Orthorhombic Co2Au2In3Sn from first principles

Co2Au2In3Sn was derived from Ni2Au2In3Sn (Pmm2; itself made from Au4In3Sn by substitution) by replacing Ni by Co.

VASP relaxed the cell in PBEsol, with PBE PAW potentials (Co, In_d, Sn_d, Au), a 500 eV cutoff, Gaussian smearing of 0.1 eV. A copy was also relaxed with the machine-learned potential PET-OMat-S.

Computing times, on virtual CPUs of a shared Intel Xeon server
Method | k-points | One run
PBEsol (VASP) | 12×10×4 | 3.9 min on 16 CPUs
PET-OMat-S | n/a | under 1 s on 1 CPU
One run is the wall time to compute the 8-atom cell from scratch, at fixed geometry with those k-points, plus any analysis of its bands, orbitals and charges, which differs between methods.

A machine-learned potential finds that this structure, once disturbed, distorts and gains at least 7 meV per atom. The density of states is a broadened average over interpolated bands, and can be 20% or more from the value at the Fermi level itself. The spins were started parallel, and another order may lie lower.

Orthorhombic, Pmm2 (No. 25), with a = 3.516 Å, b = 4.027 Å, c = 10.294 Å
Co 1b (0, 1/2, 0.5609), 1a (0, 0, 0.4352)
In 1b (0, 1/2, 0.8180), 1a (0, 0, 0.1778), 1c (1/2, 0, 0.6313)
Sn 1d (1/2, 1/2, 0.3741)
Au 1d (1/2, 1/2, 0.0932), 1c (1/2, 0, 0.9096)

Method | Formation energy (eV/atom) | Spin moment per atom (μB) | Volume per atom (Å³) | Density of states at E_F (states/eV per atom)
PBEsol | −0.041 | 0.22 | 18.22 | 0.75
PET-OMat-S | −0.031 | n/a | 19.43 | n/a

It has no band gap in PBEsol, and the states at the Fermi level are mainly Co d.

At 0 K, PET-OMat-S finds it unstable against strain.